TaCoGe (Pnma)

The starting structure is Materials Project mp-1095502.

VASP relaxed the atoms and the lattice in PBE, with PBE PAW potentials (Co, Ge_d, Ta_pv), a 520 eV cutoff, Gaussian smearing of 0.1 eV and 4×7×4 k-points along the computed cell's own vectors. The spins are collinear and spin–orbit coupling is left out, so no moment has an orbital part. An atom's moment is the part within a sphere round it, so the atoms' moments needn't add up to the cell's.

Computing times, on virtual CPUs of a shared Intel Xeon server
Method | k-points | Work | Runs | Total CPU time
PBE (VASP) | 4×7×4 | 1 cell of 12 atoms, relaxed | 6 | 5.5 h
A total includes any relaxation, mostly from another method's geometry, and further runs for band edges, spin states, other properties or references, whose cells and meshes can differ.

The PBE formation energy is against the pure elements, each relaxed by the same method, and has no fitted corrections. In a test on known compounds, such values lay typically 0.05 eV per atom from measured enthalpies, and over 0.18 in one case of ten. It doesn't show whether the crystal is stable against other compounds.

Net spin moment of the 12-atom cell: PBE gives 0.00 μB
Formation energy: PBE gives −0.418 eV/atom
Volume: PBE gives 14.12 Å³ per atom

In PBE the state given has no atom with a moment of 0.1 μB or more, and no gap or one of under 0.1 eV. Its spins started with sizes of 2.5 μB on Co. The crystal was first relaxed from a start with parallel spins, and two other patterns of signs were then tried at that geometry. Both ended with much the same moments as the first. An order that wasn't tried may lie lower. The relaxation kept the symmetry of the atoms and their starting spins. Any distortions of under 0.02 Å were then averaged out.

The crystal is orthorhombic (Pnma). Its 12-atom cell in extended XYZ format, in Å:
12
Lattice="6.3149 0 0 0 3.7544 0 0 0 7.1472" pbc="T T T"
Co 0.887 0.939 3.123
Co 4.044 0.939 0.451
Co 5.428 2.816 4.025
Co 2.271 2.816 6.696
Ge 4.853 0.939 2.727
Ge 1.695 0.939 0.847
Ge 1.462 2.816 4.421
Ge 4.619 2.816 6.3
Ta 0.136 0.939 5.834
Ta 3.293 0.939 4.887
Ta 6.179 2.816 1.313
Ta 3.022 2.816 2.26

Spin moments in μB, in the same order of atoms:
PBE: 0.00 0.00 0.00 0.00 0.00 0.00 0.00 0.00 0.00 0.00 0.00 0.00